Relaxed structures: LuAl2

Biaxial strain was applied to LuAl2 in the (001) plane. Positive strain is tensile. The atoms and the rest of the lattice relaxed, so that the only stress is the imposed one.

LuAl2 (Fd-3m), -0.75% biaxial strain in the (001) plane, relaxed in PBE (VASP):
{"group": "I4_1/amd", "origin": 2, "cell": {"a": 5.445, "c": 7.783}, "sites": [["Al", "8c", 0, 0, 0], ["Lu", "4b", 0, 0.25, 0.375]]}

LuAl2 (Fd-3m), +0.75% biaxial strain in the (001) plane, relaxed in PBE (VASP):
{"group": "I4_1/amd", "origin": 2, "cell": {"a": 5.527, "c": 7.734}, "sites": [["Al", "8c", 0, 0, 0], ["Lu", "4b", 0, 0.25, 0.375]]}

LuAl2 (Fd-3m), +1.5% biaxial strain in the (001) plane, relaxed in PBE (VASP):
{"group": "I4_1/amd", "origin": 2, "cell": {"a": 5.568, "c": 7.711}, "sites": [["Al", "8c", 0, 0, 0], ["Lu", "4b", 0, 0.25, 0.375]]}

LuAl2 (Fd-3m), +1.5% biaxial strain in the (001) plane, other dimensions held, relaxed in PBE (VASP):
{"group": "I4_1/amd", "origin": 2, "cell": {"a": 5.568, "c": 7.758}, "sites": [["Al", "8c", 0, 0, 0], ["Lu", "4b", 0, 0.25, 0.375]]}
